ZrCd2 (P63/mmc)

ZrCd2 was modelled from TiCd2 (P63/mmc; itself made from TaZn2 by substitution) by replacing Ti by Zr.

How was it computed?
Structure relaxed by PBEsol in the program VASP. Relaxed separately: the machine-learned potential SevenNet-l3i5.

Computing times, on virtual CPUs of a shared server
Method | k-points | One run
PBEsol (VASP) | 7×7×4 | 2.4 min on 4 CPUs
SevenNet-l3i5 | n/a | under 1 s on 1 CPU
One run is the wall time to compute the 12-atom cell from scratch, at fixed geometry with those k-points, plus any analysis of its bands, orbitals and charges, which differs between methods.

The density of states is a broadened average over interpolated bands, and can be 20% or more from the value at the Fermi level itself. The orbitals' densities at the program's own Fermi level add up to more than the PBEsol density of states. Two such values in three are over 10% too low, and some by half.

Where are the atoms?
The crystal is hexagonal, P63/mmc (No. 194), with a = 5.632 Å, c = 8.960 Å. Its sites are Zr 4f (1/3, 2/3, 0.067); Cd 2a (0, 0, 0), 6h (0.3450, 0.1725, 1/4).

What does the calculation predict?
Formation energy (eV/atom): PBEsol gives −0.061, SevenNet-l3i5 gives −0.046
Volume per atom (Å³): PBEsol gives 20.51, SevenNet-l3i5 gives 21.96
Bulk modulus (GPa): SevenNet-l3i5 gives 93
Density of states within 0.4 eV of E_F (states/eV per atom): PBEsol gives 1.07

It has no band gap in PBEsol, and the states at the Fermi level are mainly Zr d.

What is known of its stability?
At 0 K, SevenNet-l3i5 finds a vibration that is very soft or unstable.